Computed properties of La3Y3MgIn2Al3 (Imm2)

La3Y3MgIn2Al3 was modelled from LaYAgZn (F-43m) by replacing Ag by In, then replacing Zn by Al, then replacing 33.3% of the In by Mg in an ordered pattern.

Method
Structure relaxed by r2SCAN in our DFT code. Relaxed separately: the hybrid HSE06 (our DFT code) and PBEsol (our DFT code).

Computing times, on virtual CPUs of a shared AMD EPYC server
Method | k-points | One run
r2SCAN (our DFT code) | 6×6×6 | 2.7 min on 1 CPU
PBEsol (our DFT code) | 6×6×6 | 91 s on 1 CPU
r2SCAN+SOC (our DFT code) | 6×6×6 | 1.9 min on 4 CPUs
HSE06 (our DFT code) | 6×6×6 | 72 s on 12 CPUs
One run is the wall time to compute the 12-atom cell from scratch, at fixed geometry with those k-points, plus any analysis of its bands, orbitals and charges, which differs between methods.

HSE06 tends to make a metal's bands too wide and its moments too large, so a GGA is often nearer to measurement. The density of states is a broadened average over interpolated bands, and can be 20% or more from the value at the Fermi level itself.

Structure
data_La3Y3MgIn2Al3
_symmetry_space_group_name_H-M 'Imm2'
_symmetry_Int_Tables_number 44
_cell_length_a 5.36
_cell_length_b 16.099
_cell_length_c 7.565
_cell_angle_alpha 90
_cell_angle_beta 90
_cell_angle_gamma 90
loop_
_atom_site_label
_atom_site_fract_x
_atom_site_fract_y
_atom_site_fract_z
Al1 0 0.1609 0.2497
Al2 0 0.5 0.2507
Y1 0 0.3313 0.4979
Y2 0 0 0.5048
Mg1 0.5 0 0.2488
In1 0 0.1664 0.7505
La1 0 0 0.0001
La2 0 0.3327 0.9997

Properties
Property | r2SCAN | HSE06 | PBEsol
Formation energy (eV/atom) | −0.446 | −0.473 | −0.392
Volume per atom (Å³) | 27.20 | 27.05 | 26.12
Bulk modulus (GPa) | n/a | 55 | 57
Density of states within 0.4 eV of E_F (states/eV per atom) | 0.52 | 0.40 | 0.60
Shear modulus (GPa) | n/a | 34 | 32
Debye temperature from elasticity (K) | n/a | 282 | 270

It has no band gap in r2SCAN, and the states at the Fermi level are mainly Y d and La d. It has none in HSE06 either. PBEsol in the program GPAW has no result, as it didn't converge within the allowed steps.

Stability
At 0 K, r2SCAN finds no imaginary vibration at the zone centre. Its r2SCAN energy of mixing from LaYInAl and LaYMgAl in the F-43m structure is −5 meV/atom.